Relaxed structures from a DFT study of interstitial Ti in AlP (F-43m)

They can include metastable forms and reference structures, such as a clean host or a free molecule. Learned potentials proposed many of the starting structures, and made any amorphous part.

A periodic cell (Al27P27Ti, net moment 2 μB), relaxed in HSE06:
55
Lattice="-8.2175 0 8.2175 0 8.2175 8.2175 -8.2175 8.2175 0" pbc="T T T"
Al -2.744 5.478 2.747
Al -8.204 10.954 2.753
P -4.109 4.101 4.111
P -6.843 6.838 4.092
P -9.591 9.589 4.109
Al -8.214 8.201 5.437
Al -5.473 5.478 5.476
Al -10.951 10.953 5.486
Al -8.201 13.686 5.507
Al -10.851 5.565 5.585
Al -5.602 10.862 5.605
P -6.84 4.102 6.841
P -4.088 6.837 6.846
P -12.33 9.588 6.846
P -9.533 6.896 6.905
P -6.9 9.514 6.904
P -9.583 12.325 6.855
Al -8.219 0.015 8.218
Al -8.217 5.431 8.221
Al -10.999 8.201 8.224
Al -5.433 8.201 8.217
Al -13.686 10.955 8.232
Al -8.217 10.97 8.222
Al -2.749 10.956 8.208
Al -10.928 13.687 8.236
Al -5.506 13.688 8.205
P -6.902 6.899 9.534
P -9.534 9.514 9.539
P -9.595 4.102 9.599
P -12.346 6.838 9.594
P -15.063 9.6 9.591
P -4.104 9.588 9.595
P -12.309 12.342 9.609
P -6.852 12.326 9.585
P -9.579 15.086 9.58
Al -10.83 10.865 10.835
Al -5.584 5.566 10.854
Al -8.234 13.689 10.933
Al -13.696 8.233 10.961
Al -8.22 8.2 11.005
Al -5.483 10.952 10.954
Al -10.951 16.414 10.957
P -9.592 6.837 12.349
P -12.328 9.633 12.328
P -6.844 9.589 12.332
P -15.043 12.341 12.345
Ti -12.327 12.334 12.328
P -9.608 12.346 12.309
P -12.326 15.045 12.329
Al -10.957 8.232 13.696
Al -8.232 10.956 13.686
Al -13.7 16.414 13.702
P -12.347 12.343 15.048
P -9.592 9.602 15.063
P -15.074 15.085 15.075

A periodic cell (Al27P27Ti, charge -1, net moment 5 μB), relaxed in HSE06:
55
Lattice="-8.2175 0 8.2175 0 8.2175 8.2175 -8.2175 8.2175 0" pbc="T T T"
Al -5.465 5.466 0.024
Al -5.468 8.202 2.736
Al -8.215 10.914 2.722
P -4.089 4.095 4.092
P -6.84 6.833 4.104
P -9.578 9.571 4.102
Al -5.468 0.021 5.47
Al -10.914 5.462 5.471
Al -5.463 5.459 5.465
Al -0.022 5.466 5.467
Al -8.203 8.207 5.473
Al -2.734 8.204 5.471
Al -10.943 10.938 5.471
Al -5.464 10.917 5.468
P -6.839 4.105 6.843
P -9.566 6.84 6.84
P -4.1 6.832 6.842
P -12.31 9.58 6.845
P -6.839 9.578 6.844
P -9.581 12.313 6.841
Al -8.214 5.46 8.217
Al -10.944 8.198 8.205
Al -5.463 8.209 8.208
Al -13.687 10.94 8.208
Al -8.205 10.948 8.207
Al -2.713 10.914 8.217
Al -10.944 13.677 8.211
Al -8.221 16.425 8.227
P -9.578 4.078 9.582
P -12.31 6.846 9.587
P -6.836 6.841 9.565
P -15.051 9.57 9.577
P -9.579 9.578 9.581
P -4.093 9.573 9.583
P -12.316 12.312 9.569
P -6.838 12.309 9.583
P -9.573 15.045 9.578
Al -10.937 5.465 10.943
Al -5.468 5.464 10.916
Al -8.201 8.197 10.946
Al -5.467 10.937 10.948
Al -8.204 13.676 10.946
Al -10.926 16.423 10.934
Al -10.948 10.954 10.95
P -9.584 6.849 12.314
P -12.309 9.575 12.309
P -6.846 9.58 12.313
P -15.11 12.275 12.26
P -9.567 12.312 12.316
P -12.267 15.114 12.265
Al -8.205 10.942 13.691
Ti -13.686 13.693 13.687
P -9.571 9.568 15.053
P -12.262 12.274 15.114
P -15.106 15.114 15.107

A periodic cell (Al27P27Ti, charge -2, net moment 4 μB), relaxed in HSE06:
55
Lattice="-8.2175 0 8.2175 0 8.2175 8.2175 -8.2175 8.2175 0" pbc="T T T"
Al -5.48 5.47 0.012
Al -8.213 8.211 0.006
Al -8.208 10.917 2.728
P -4.096 4.093 4.096
P -6.834 6.837 4.1
P -9.572 9.569 4.099
Al -5.465 5.458 5.471
Al -0.017 5.467 5.476
Al -13.676 8.225 5.47
Al -8.199 8.205 5.474
Al -10.944 10.931 5.467
Al -5.464 10.925 5.47
P -6.835 4.088 6.844
P -9.57 6.835 6.839
P -4.094 6.838 6.837
P -12.312 9.582 6.84
P -6.834 9.577 6.843
P -9.58 12.312 6.837
Al -8.206 5.457 8.214
Al -10.953 8.194 8.201
Al -5.466 8.201 8.21
Al -13.677 10.933 8.22
Al -8.199 10.946 8.202
Al -2.728 10.917 8.215
Al -10.944 13.676 8.213
P -9.576 4.081 9.578
P -12.313 6.838 9.578
P -6.834 6.833 9.577
P -15.051 9.571 9.586
P -9.575 9.576 9.576
P -4.097 9.572 9.573
P -12.31 12.319 9.578
P -6.838 12.313 9.581
P -9.574 15.052 9.576
Al -10.947 5.459 10.941
Al -13.675 8.203 10.949
Al -5.466 10.931 10.943
Al -13.665 13.684 10.935
Al -8.203 13.676 10.943
Al -10.937 16.427 10.934
Al -8.195 8.195 10.952
Al -10.953 10.949 10.954
P -9.582 6.839 12.309
P -12.313 9.58 12.316
P -6.837 9.579 12.319
P -15.122 12.283 12.261
P -9.573 12.318 12.316
P -12.258 15.137 12.262
Al -10.948 8.206 13.682
Al -8.208 10.934 13.685
Ti -13.692 13.681 13.686
Al -10.934 13.682 13.681
P -9.578 9.572 15.057
P -12.258 12.285 15.119
P -15.117 15.131 15.108

A periodic cell (Al27P27Ti, charge -4, net moment 2 μB), relaxed in HSE06:
55
Lattice="-8.2175 0 8.2175 0 8.2175 8.2175 -8.2175 8.2175 0" pbc="T T T"
Al -8.205 10.931 2.734
P -4.09 4.095 4.095
P -6.838 6.835 4.098
P -9.573 9.571 4.097
Al -5.466 5.455 5.47
Al -13.682 8.224 5.473
Al -8.211 8.203 5.475
Al -10.933 10.932 5.472
Al -8.214 13.683 5.483
P -6.843 4.094 6.844
P -9.576 6.835 6.838
P -4.095 6.835 6.841
P -12.31 9.581 6.845
P -6.832 9.576 6.837
P -9.572 12.315 6.839
Al -8.217 5.465 8.223
Al -10.947 8.191 8.207
Al -5.466 8.206 8.218
Al -13.686 10.93 8.22
Al -8.195 10.949 8.204
Al -2.728 10.934 8.205
Al -10.938 13.67 8.216
Al -5.477 13.687 8.219
Al -8.217 16.406 8.216
P -9.576 4.083 9.577
P -12.316 6.837 9.581
P -6.835 6.839 9.575
P -15.064 9.57 9.579
P -9.574 9.583 9.579
P -4.087 9.572 9.578
P -12.317 12.314 9.576
P -6.831 12.316 9.579
P -9.575 15.041 9.579
Al -10.93 5.465 10.936
Al -13.682 8.205 10.941
Al -5.464 10.93 10.94
Al -13.672 13.684 10.936
Al -8.21 13.668 10.943
Al -10.932 16.406 10.942
Al -8.201 8.191 10.953
Al -10.953 10.949 10.955
P -9.576 6.836 12.319
P -12.319 9.575 12.319
P -6.839 9.581 12.313
P -15.113 12.287 12.252
P -9.579 12.317 12.319
P -12.274 15.137 12.264
Al -10.937 8.204 13.684
Al -13.686 10.937 13.684
Al -8.216 10.931 13.685
Ti -13.685 13.684 13.685
Al -10.938 13.686 13.676
P -9.578 9.573 15.06
P -12.264 12.285 15.114
P -15.102 15.137 15.104

A periodic cell (Al27P27Ti, charge -3, net moment 3 μB), relaxed in HSE06:
55
Lattice="-8.2175 0 8.2175 0 8.2175 8.2175 -8.2175 8.2175 0" pbc="T T T"
Al -8.206 10.934 2.73
P -4.095 4.09 4.1
P -6.835 6.839 4.099
P -9.566 9.566 4.09
Al -5.465 0.035 5.47
Al -5.466 5.463 5.47
Al -8.21 8.198 5.478
Al -10.93 10.925 5.464
Al -8.215 13.667 5.493
P -6.837 4.089 6.84
P -9.583 6.833 6.839
P -4.099 6.839 6.84
P -12.31 9.589 6.842
P -6.831 9.578 6.83
P -9.583 12.312 6.845
Al -8.21 5.456 8.21
Al -10.954 8.201 8.2
Al -5.475 8.2 8.212
Al -13.687 10.925 8.22
Al -8.195 10.942 8.196
Al -2.728 10.936 8.209
Al -10.94 13.683 8.211
Al -5.486 13.669 8.221
Al -8.211 16.412 8.217
P -9.576 4.084 9.577
P -12.311 6.831 9.576
P -6.839 6.832 9.581
P -15.06 9.566 9.588
P -9.576 9.576 9.578
P -4.09 9.569 9.569
P -12.305 12.312 9.57
P -6.843 12.311 9.585
P -9.574 15.049 9.579
Al -10.938 5.456 10.949
Al -13.673 8.199 10.947
Al -5.462 10.926 10.939
Al -13.664 13.668 10.934
Al -8.208 13.681 10.947
Al -10.937 16.413 10.941
Al -8.197 8.201 10.959
Al -10.955 10.942 10.963
P -9.567 6.833 12.32
P -12.319 9.577 12.328
P -6.841 9.589 12.313
P -15.114 12.292 12.25
P -9.568 12.313 12.312
P -12.278 15.147 12.267
Al -10.938 8.199 13.683
Al -8.218 10.926 13.692
Al -13.685 10.957 13.687
Ti -13.687 13.7 13.684
Al -10.936 13.672 13.665
P -9.583 9.569 15.068
P -12.259 12.293 15.116
P -15.094 15.146 15.102

A periodic cell (Al27P27Ti, charge +4), relaxed in DD-RSH-CAM:
55
Lattice="-8.2175 0 8.2175 0 8.2175 8.2175 -8.2175 8.2175 0" pbc="T T T"
Al -0.085 0.083 0.087
Al -2.661 2.659 0.081
Al -5.469 5.478 0.206
Al -2.656 0.084 2.657
Al -0.08 2.658 2.662
Al -5.466 2.759 2.763
Al -8.193 5.48 2.769
Al -2.763 5.46 2.766
Al -5.488 8.188 2.771
P -4.118 4.114 4.121
P -6.842 6.838 4.122
P -9.582 9.585 4.153
Al -5.48 0.209 5.479
Al -8.198 2.76 5.494
Al -2.76 2.758 5.47
Al -10.756 5.478 5.493
Al -5.479 5.474 5.481
Al -0.205 5.481 5.47
Al -8.192 8.189 5.475
Al -2.768 8.189 5.49
Al -5.479 10.757 5.483
P -6.84 4.116 6.841
P -4.119 6.838 6.843
P -9.561 6.879 6.887
P -12.298 9.617 6.883
P -6.875 9.565 6.878
P -9.611 12.302 6.874
Al -5.494 2.76 8.2
Al -8.196 5.458 8.198
Al -2.765 5.482 8.196
Al -10.946 8.23 8.232
Al -5.469 8.19 8.194
Al -8.225 10.95 8.227
P -9.59 4.144 9.59
P -12.292 6.881 9.618
P -6.887 6.882 9.56
P -15.026 9.584 9.596
P -9.591 9.601 9.588
P -4.149 9.587 9.585
P -12.306 12.302 9.567
P -6.872 12.301 9.612
P -9.587 15.018 9.591
Al -5.492 5.48 10.755
Al -8.233 8.233 10.944
Al -10.953 10.951 10.953
P -9.616 6.883 12.292
P -12.301 9.566 12.302
P -6.883 9.617 12.296
P -15.049 12.33 12.349
P -9.568 12.301 12.306
P -12.341 15.037 12.347
Ti -13.698 13.699 13.699
P -9.594 9.585 15.027
P -12.343 12.33 15.052
P -15.051 15.038 15.054

A periodic cell (Al27P27Ti, charge +3, net moment 1 μB), relaxed in DD-RSH-CAM:
55
Lattice="-8.2175 0 8.2175 0 8.2175 8.2175 -8.2175 8.2175 0" pbc="T T T"
Al -0.077 0.068 0.076
Al -2.681 2.687 0.064
Al -5.485 5.487 0.179
Al -2.669 0.068 2.666
Al -0.069 2.683 2.675
Al -5.465 2.745 2.761
Al -8.2 5.476 2.761
Al -2.752 5.465 2.759
Al -5.487 8.198 2.761
P -4.115 4.116 4.114
P -6.844 6.841 4.116
P -9.584 9.584 4.135
Al -5.481 0.162 5.481
Al -8.202 2.745 5.496
Al -2.757 2.747 5.465
Al -10.784 5.485 5.477
Al -5.48 5.475 5.481
Al -0.172 5.484 5.484
Al -8.2 8.198 5.474
Al -2.755 8.197 5.492
Al -5.48 10.792 5.48
P -6.846 4.115 6.846
P -4.116 6.843 6.845
P -9.567 6.874 6.877
P -12.303 9.609 6.873
P -6.866 9.566 6.871
P -9.616 12.3 6.867
Al -5.495 2.746 8.203
Al -8.204 5.466 8.206
Al -2.758 5.48 8.201
Al -10.948 8.229 8.232
Al -5.47 8.198 8.205
Al -8.22 10.954 8.221
P -9.589 4.139 9.589
P -12.3 6.873 9.614
P -6.877 6.875 9.572
P -15.044 9.585 9.595
P -9.595 9.61 9.585
P -4.134 9.587 9.585
P -12.312 12.302 9.56
P -6.864 12.299 9.617
P -9.588 15.03 9.591
Al -5.478 5.484 10.787
Al -8.237 8.235 10.942
Al -10.959 10.955 10.958
P -9.605 6.876 12.302
P -12.307 9.565 12.312
P -6.875 9.604 12.304
P -15.071 12.297 12.326
P -9.562 12.299 12.313
P -12.297 15.056 12.315
Ti -13.703 13.711 13.692
P -9.593 9.587 15.046
P -12.32 12.312 15.076
P -15.083 15.055 15.1

A periodic cell (Al27P27Ti, charge +2, net moment 2 μB), relaxed in DD-RSH-CAM:
55
Lattice="-8.2175 0 8.2175 0 8.2175 8.2175 -8.2175 8.2175 0" pbc="T T T"
Al -0.014 0.013 0.014
Al -2.74 2.734 0.017
Al -5.515 5.502 0.015
Al -2.737 0.009 2.737
Al -0.018 2.734 2.74
Al -8.228 5.503 2.731
Al -5.505 8.243 2.741
Al -5.486 2.754 2.759
Al -2.761 5.486 2.759
P -4.124 4.123 4.122
P -6.852 6.857 4.115
P -9.61 9.605 4.121
Al -8.241 8.214 5.441
Al -5.509 0.009 5.508
Al -8.227 2.734 5.505
Al -2.76 2.754 5.485
Al -5.485 5.487 5.485
Al -0.017 5.502 5.514
Al -2.74 8.243 5.504
Al -10.848 5.604 5.611
Al -5.659 10.852 5.655
P -6.852 4.119 6.852
P -9.536 6.913 6.929
P -4.115 6.856 6.852
P -6.939 9.501 6.939
P -12.344 9.605 6.853
P -9.607 12.334 6.856
Al -5.505 2.735 8.229
Al -8.232 5.429 8.23
Al -2.73 5.502 8.23
Al -11.025 8.215 8.222
Al -5.438 8.215 8.239
Al -8.232 10.999 8.231
P -6.931 6.916 9.53
P -9.525 9.501 9.523
P -9.611 4.12 9.61
P -12.35 6.856 9.61
P -15.084 9.604 9.596
P -4.121 9.605 9.608
P -12.327 12.33 9.628
P -6.858 12.334 9.605
P -9.597 15.084 9.597
Al -5.617 5.606 10.849
Al -10.803 10.852 10.808
Al -8.224 8.215 11.022
P -9.612 6.856 12.346
P -6.855 9.604 12.34
P -12.34 9.673 12.34
Ti -12.342 12.327 12.338
P -9.626 12.331 12.327
P -12.341 15.049 12.339
P -15.055 12.33 12.352
P -9.597 9.604 15.083
P -12.354 12.33 15.051
P -15.085 15.084 15.082

A periodic cell (Al27P27Ti, charge +1, net moment 3 μB), relaxed in DD-RSH-CAM:
55
Lattice="-8.2175 0 8.2175 0 8.2175 8.2175 -8.2175 8.2175 0" pbc="T T T"
Al -0.014 0.01 0.012
Al -2.747 0.002 2.748
Al -5.502 8.231 2.744
Al -5.491 2.75 2.755
Al -2.756 5.483 2.755
Al -8.224 10.957 2.751
P -4.124 4.119 4.122
P -6.858 6.852 4.115
P -9.607 9.603 4.118
Al -5.498 0.002 5.498
Al -2.756 2.749 5.49
Al -5.49 5.484 5.489
Al -8.231 8.224 5.452
Al -2.746 8.231 5.499
Al -8.226 13.709 5.503
Al -10.863 5.596 5.6
Al -5.6 10.854 5.6
P -6.858 4.112 6.856
P -9.543 6.913 6.92
P -4.116 6.852 6.856
P -6.916 9.537 6.917
P -12.347 9.603 6.857
P -9.606 12.34 6.857
Al -5.496 2.74 8.238
Al -8.232 5.442 8.232
Al -11.011 8.222 8.231
Al -5.45 8.223 8.231
Al -8.231 10.999 8.23
Al -2.751 10.958 8.224
Al -10.959 13.71 8.237
Al -5.504 13.71 8.225
P -6.92 6.914 9.541
P -9.545 9.537 9.545
P -9.607 4.109 9.607
P -12.35 6.852 9.606
P -15.083 9.599 9.597
P -4.117 9.603 9.607
P -12.333 12.339 9.616
P -6.859 12.341 9.605
P -9.599 15.084 9.597
Al -5.599 5.596 10.862
Al -10.862 10.855 10.86
Al -8.231 8.222 11.011
Al -8.238 13.711 10.958
P -9.608 6.852 12.347
P -12.342 9.614 12.337
P -6.858 9.603 12.345
P -15.062 12.339 12.347
Ti -12.342 12.345 12.338
P -9.62 12.341 12.331
P -12.34 15.061 12.34
Al -8.239 10.959 13.712
P -9.601 9.599 15.08
P -12.349 12.341 15.062
P -15.082 15.082 15.08

A periodic cell (Al27P27Ti, net moment 2 μB), relaxed in DD-RSH-CAM:
55
Lattice="-8.2175 0 8.2175 0 8.2175 8.2175 -8.2175 8.2175 0" pbc="T T T"
Al -2.743 5.476 2.747
Al -8.205 10.95 2.749
P -4.109 4.102 4.111
P -6.843 6.839 4.094
P -9.591 9.59 4.11
Al -8.214 8.203 5.438
Al -5.474 5.476 5.476
Al -10.952 10.953 5.485
Al -8.203 13.689 5.503
Al -10.846 5.572 5.588
Al -5.6 10.853 5.601
P -6.841 4.103 6.841
P -4.091 6.839 6.846
P -12.33 9.589 6.846
P -9.53 6.902 6.909
P -6.902 9.517 6.904
P -9.584 12.326 6.854
Al -8.219 0.01 8.218
Al -8.217 5.431 8.221
Al -10.998 8.204 8.225
Al -5.435 8.203 8.216
Al -13.691 10.952 8.23
Al -8.217 10.971 8.222
Al -2.744 10.952 8.21
Al -10.931 13.689 8.234
Al -5.503 13.69 8.206
P -6.905 6.904 9.53
P -9.532 9.517 9.538
P -9.594 4.103 9.599
P -12.343 6.84 9.594
P -15.063 9.597 9.59
P -4.104 9.589 9.595
P -12.313 12.339 9.609
P -6.851 12.327 9.586
P -9.581 15.084 9.582
Al -10.832 10.856 10.839
Al -5.588 5.573 10.851
Al -8.232 13.691 10.936
Al -13.699 8.229 10.959
Al -8.221 8.202 11.005
Al -5.483 10.952 10.955
Al -10.949 16.417 10.957
P -9.592 6.838 12.346
P -12.328 9.626 12.328
P -6.844 9.591 12.331
P -15.044 12.339 12.341
Ti -12.328 12.334 12.327
P -9.608 12.343 12.313
P -12.326 15.047 12.329
Al -10.955 8.228 13.697
Al -8.23 10.952 13.69
Al -13.702 16.417 13.702
P -12.342 12.34 15.048
P -9.591 9.599 15.064
P -15.073 15.083 15.073

A periodic cell (Al27P27Ti, charge -1, net moment 5 μB), relaxed in DD-RSH-CAM:
55
Lattice="-8.2175 0 8.2175 0 8.2175 8.2175 -8.2175 8.2175 0" pbc="T T T"
Al -5.464 5.465 0.027
Al -5.467 8.201 2.737
Al -8.216 10.913 2.721
P -4.089 4.095 4.092
P -6.839 6.833 4.104
P -9.578 9.571 4.104
Al -5.468 0.024 5.47
Al -10.91 5.461 5.472
Al -5.462 5.459 5.466
Al -0.026 5.465 5.466
Al -8.202 8.206 5.474
Al -2.735 8.203 5.47
Al -10.944 10.939 5.472
Al -5.464 10.913 5.468
P -6.839 4.105 6.843
P -9.566 6.841 6.841
P -4.1 6.832 6.842
P -12.31 9.58 6.846
P -6.84 9.579 6.845
P -9.581 12.312 6.842
Al -8.213 5.461 8.216
Al -10.944 8.198 8.205
Al -5.464 8.208 8.207
Al -13.686 10.941 8.207
Al -8.206 10.947 8.208
Al -2.712 10.913 8.218
Al -10.944 13.676 8.21
Al -8.222 16.425 8.228
P -9.577 4.081 9.582
P -12.309 6.847 9.587
P -6.837 6.842 9.565
P -15.049 9.57 9.577
P -9.579 9.578 9.581
P -4.095 9.573 9.584
P -12.315 12.312 9.569
P -6.838 12.309 9.582
P -9.573 15.043 9.578
Al -10.939 5.466 10.944
Al -5.468 5.464 10.912
Al -8.201 8.197 10.946
Al -5.468 10.938 10.949
Al -10.947 10.954 10.95
Al -8.203 13.675 10.947
Al -10.924 16.423 10.933
P -9.584 6.85 12.313
P -12.308 9.576 12.308
P -6.847 9.581 12.313
P -15.108 12.276 12.261
P -9.567 12.312 12.315
P -12.269 15.112 12.267
Al -8.204 10.943 13.69
Ti -13.686 13.692 13.687
P -9.571 9.568 15.051
P -12.264 12.275 15.113
P -15.104 15.112 15.104

A periodic cell (Al27P27Ti, charge -2, net moment 4 μB), relaxed in DD-RSH-CAM:
55
Lattice="-8.2175 0 8.2175 0 8.2175 8.2175 -8.2175 8.2175 0" pbc="T T T"
Al -5.476 5.471 0.018
Al -8.205 10.914 2.73
P -4.092 4.095 4.091
P -6.835 6.835 4.105
P -9.576 9.569 4.098
Al -5.457 0.013 5.47
Al -5.462 5.455 5.47
Al -0.025 5.467 5.474
Al -8.199 8.207 5.473
Al -10.949 10.931 5.468
Al -5.461 10.921 5.468
P -6.84 4.098 6.847
P -9.569 6.837 6.837
P -4.098 6.838 6.839
P -12.311 9.583 6.845
P -6.838 9.579 6.846
P -9.584 12.311 6.839
Al -8.209 5.461 8.219
Al -10.952 8.193 8.2
Al -5.467 8.202 8.209
Al -13.68 10.938 8.214
Al -8.201 10.948 8.206
Al -2.729 10.915 8.21
Al -10.946 13.677 8.211
Al -8.212 16.422 8.223
P -9.575 4.073 9.577
P -12.313 6.845 9.582
P -6.834 6.837 9.579
P -15.049 9.571 9.581
P -9.576 9.575 9.577
P -4.097 9.572 9.575
P -12.306 12.314 9.572
P -6.839 12.312 9.585
P -9.572 15.047 9.575
Al -10.943 5.461 10.938
Al -5.466 10.93 10.947
Al -13.662 13.681 10.927
Al -8.202 13.676 10.945
Al -10.936 16.422 10.932
Al -13.68 8.202 10.954
Al -8.197 8.195 10.953
Al -10.95 10.95 10.954
P -9.586 6.845 12.311
P -12.31 9.579 12.312
P -6.841 9.579 12.319
P -15.115 12.288 12.266
P -9.569 12.315 12.314
P -12.265 15.131 12.267
Al -10.952 8.206 13.686
Al -8.204 10.937 13.687
Ti -13.694 13.685 13.685
Al -10.929 13.68 13.679
P -9.573 9.571 15.056
P -12.265 12.291 15.112
P -15.111 15.122 15.101

A periodic cell (Al27P27Ti, charge -4, net moment 2 μB), relaxed in DD-RSH-CAM:
55
Lattice="-8.2175 0 8.2175 0 8.2175 8.2175 -8.2175 8.2175 0" pbc="T T T"
Al -5.475 5.468 0.007
Al -8.209 10.928 2.73
P -4.09 4.095 4.095
P -6.838 6.835 4.099
P -9.573 9.571 4.099
Al -5.464 0.011 5.473
Al -5.466 5.454 5.47
Al -8.209 8.202 5.476
Al -10.934 10.933 5.473
Al -5.468 10.933 5.467
Al -8.22 13.682 5.481
P -6.843 4.094 6.844
P -9.575 6.837 6.838
P -4.095 6.835 6.84
P -12.309 9.582 6.845
P -6.833 9.577 6.838
P -9.573 12.315 6.84
Al -8.216 5.466 8.221
Al -10.947 8.192 8.208
Al -5.467 8.205 8.216
Al -13.685 10.931 8.219
Al -8.196 10.948 8.205
Al -2.724 10.93 8.21
Al -10.939 13.669 8.215
Al -8.22 16.407 8.219
P -9.576 4.087 9.578
P -12.315 6.839 9.581
P -6.836 6.841 9.575
P -15.061 9.57 9.578
P -9.574 9.583 9.579
P -4.09 9.572 9.579
P -12.316 12.314 9.576
P -6.832 12.315 9.579
P -9.575 15.039 9.579
Al -10.932 5.466 10.938
Al -13.681 8.204 10.942
Al -5.465 10.932 10.941
Al -13.673 13.683 10.93
Al -8.209 13.667 10.944
Al -10.93 16.408 10.939
Al -8.201 8.192 10.953
Al -10.951 10.948 10.954
P -9.577 6.838 12.318
P -12.318 9.577 12.318
P -6.84 9.582 12.312
P -15.114 12.286 12.252
P -9.578 12.316 12.317
P -12.275 15.134 12.265
Al -10.939 8.203 13.683
Al -8.215 10.933 13.684
Ti -13.685 13.684 13.685
Al -10.933 13.684 13.677
P -9.577 9.573 15.058
P -12.264 12.284 15.115
P -15.101 15.134 15.102

A periodic cell (Al27P27Ti, charge -3, net moment 3 μB), relaxed in DD-RSH-CAM:
55
Lattice="-8.2175 0 8.2175 0 8.2175 8.2175 -8.2175 8.2175 0" pbc="T T T"
Al -8.209 10.932 2.727
P -4.095 4.09 4.1
P -6.835 6.839 4.099
P -9.566 9.566 4.092
Al -5.465 0.039 5.471
Al -5.466 5.463 5.47
Al -8.209 8.197 5.479
Al -10.931 10.926 5.465
Al -8.221 13.667 5.491
P -6.837 4.089 6.84
P -9.583 6.835 6.84
P -4.099 6.84 6.839
P -12.309 9.59 6.842
P -6.832 9.579 6.831
P -9.584 12.311 6.846
Al -8.209 5.457 8.208
Al -10.953 8.202 8.2
Al -5.476 8.199 8.211
Al -13.686 10.926 8.219
Al -8.196 10.942 8.198
Al -2.724 10.933 8.213
Al -10.941 13.682 8.21
Al -5.484 13.668 8.226
Al -8.214 16.413 8.219
P -9.576 4.089 9.577
P -12.31 6.833 9.576
P -6.84 6.834 9.58
P -15.058 9.566 9.588
P -9.576 9.576 9.578
P -4.093 9.569 9.569
P -12.304 12.311 9.57
P -6.844 12.311 9.585
P -9.574 15.047 9.579
Al -13.673 8.198 10.948
Al -5.463 10.927 10.94
Al -13.665 13.668 10.928
Al -8.207 13.68 10.948
Al -10.935 16.413 10.939
Al -10.939 5.457 10.951
Al -8.197 8.202 10.958
Al -10.953 10.942 10.961
P -9.568 6.835 12.319
P -12.318 9.578 12.326
P -6.841 9.59 12.313
P -15.114 12.292 12.25
P -9.568 12.313 12.311
P -12.279 15.144 12.269
Al -10.939 8.198 13.682
Al -8.217 10.927 13.691
Al -13.685 10.952 13.688
Ti -13.687 13.699 13.684
Al -10.931 13.671 13.668
P -9.583 9.569 15.065
P -12.26 12.293 15.116
P -15.093 15.143 15.1
